Computed properties of Mg3NbO4 (Cmmm)

This crystal was modelled from Mg3VO4 (Cmmm) by replacing V by Nb.

The geometry is from r2SCAN (VASP, 520 eV cutoff) under symmetry constraints. Values from the machine-learned potential SevenNet-0 follow a separate relaxation.

Computing times, on virtual CPUs of a shared Intel Xeon server
Method | k-points | One run
r2SCAN (VASP) | 7×7×7 | not given
revTPSS (VASP) | 7×7×7 | not given
TASK (VASP) | 7×7×7 | not given
HSE06 (VASP) | 4×4×4 | not given
SevenNet-0 | n/a | under 1 s on 1 CPU
PBEsol+DMFT (w2dynamics) | 14×8×8 | 15 min on 8 CPUs
One run is the wall time to compute the 16-atom cell from scratch, at fixed geometry with those k-points, plus any analysis of its bands, orbitals and charges, which differs between methods. DMFT's k-points and times are for primitive cells, which can have fewer atoms, and one run covers its bands and all the iterations of its loop.

A machine-learned potential finds that this structure, once disturbed, distorts and gains at least 21 meV per atom. The density of states is a broadened average over interpolated bands, and can be 20% or more from the value at the Fermi level itself. A review of the runs doubts the band gap from r2SCAN (VASP), revTPSS (VASP), TASK (VASP) and HSE06 (VASP), as a missing or small moment may come from starting with too little spin, or none.

Property | r2SCAN | SevenNet-0
Formation energy (eV/atom) | −2.515 | n/a
Volume per atom (Å³) | 9.80 | 10.22
Bulk modulus (GPa) | 186 | n/a
Density of states within 0.4 eV of E_F (states/eV per atom) | 0.31 | n/a
Shear modulus (GPa) | 118 | n/a
Debye temperature from elasticity (K) | 758 | n/a

It has no band gap in r2SCAN, and the states at the Fermi level are mainly Nb d. Dynamical mean-field theory (PBEsol+DMFT in w2dynamics; U = 3.1 eV and J = 0.48 eV on Nb d; a static U of 8 eV on O p) describes the paramagnet at 600 K. Such results depend on U and J, and some true Mott insulators stay metals. The paramagnet is a bad metal, in which d electrons of Nb scatter too strongly to form quasiparticles, so it has no mass enhancement. It has unscreened d moments of up to 1.3 μB.

At 0 K, SevenNet-0 finds it unstable, with imaginary vibration at the zone centre (down to 126i cm⁻¹).

The crystal is orthorhombic (Cmmm). Its 16-atom cell in POSCAR format:
Mg3NbO4
1.0
6.2048 0 0
3.1024 -4.3657 2.8948
3.1024 -4.3657 -2.8948
O Mg Nb
8 6 2
Direct
0.2274 0.25 0.75
0.7726 0.25 0.75
0.2416 0.2584 0.2584
0.7584 0.7416 0.7416
0.2274 0.75 0.25
0.7726 0.75 0.25
0.2416 0.7584 0.7584
0.7584 0.2416 0.2416
0 0 0
0.5 0 0.5
0 0.5 0
0 0.5 0.5
0.5 0.5 0
0 0 0.5
0.5 0 0
0.5 0.5 0.5